Computed properties of K2GaBC2 (C2/m)

K2GaBC2 was derived from NaBC (P63/mmc) by replacing Na by K, then replacing 50% of the B by Ga in an ordered pattern.

We optimised the atoms and lattice with plane-wave r2SCAN, keeping the symmetry. For comparison we relaxed it with the hybrid HSE06, PBEsol and the hybrid HSEsol.

Computing times, on virtual CPUs of a shared AMD EPYC server
Method | k-points | One run
r2SCAN | 10×10×10 | 2.4 min on 2 CPUs
PBEsol | 10×10×10 | 2.9 min on 1 CPU
r2SCAN+D3(BJ) | 10×10×10 | 99 s on 2 CPUs
HSEsol | 10×10×10 | 82 s on 16 CPUs
HSE06 | 10×10×10 | 89 s on 16 CPUs
One run is the wall time to compute the 12-atom cell from scratch, at fixed geometry with those k-points, plus any analysis of its bands, orbitals and charges, which differs between methods.

The formation energy's elemental references include diamond-cubic C. HSE06 tends to make a metal's bands too wide and its moments too large, so a GGA is often nearer to measurement. HSEsol tends to make a metal's bands too wide and its moments too large, so a GGA is often nearer to measurement. HSEsol is HSE06's screened hybrid on PBEsol in place of PBE. The density of states is a broadened average over interpolated bands, and can be 20% or more from the value at the Fermi level itself.

The crystal is monoclinic (C2/m). Its primitive cell in extended XYZ format, in Å:
12
Lattice="1.5606 2.7031 0 4.7944 -2.768 -0.0112 -1.5955 2.7232 -10.1638" pbc="T T T"
Ga -0.003 1.804 -7.609
Ga 4.763 0.854 -2.566
B 3.194 1.76 -7.648
B 1.566 0.898 -2.527
C 0.197 1.688 -2.546
C 3.022 1.859 -2.522
C 4.562 0.97 -7.629
C 1.737 0.799 -7.653
K 0 0 0
K 3.178 -0.032 -0.006
K 3.111 0.006 -5.18
K 1.649 2.652 -4.995

Property | r2SCAN | HSE06 | PBEsol | HSEsol
Formation energy (eV/atom) | 0.336 | 0.473 | 0.421 | n/a
Volume per atom (Å³) | 14.64 | 14.70 | 14.38 | 14.31
Density of states within 0.4 eV of E_F (states/eV per atom) | 0.13 | 0.04 | 0.18 | 0.05

It has no band gap in r2SCAN. It has none in HSEsol or HSE06 either. The machine-learned potential SevenNet-l3i5 has no result, as it relaxes the crystal to another structure.

At 0 K, r2SCAN finds no imaginary vibration at the zone centre. In r2SCAN it is unstable against its elements.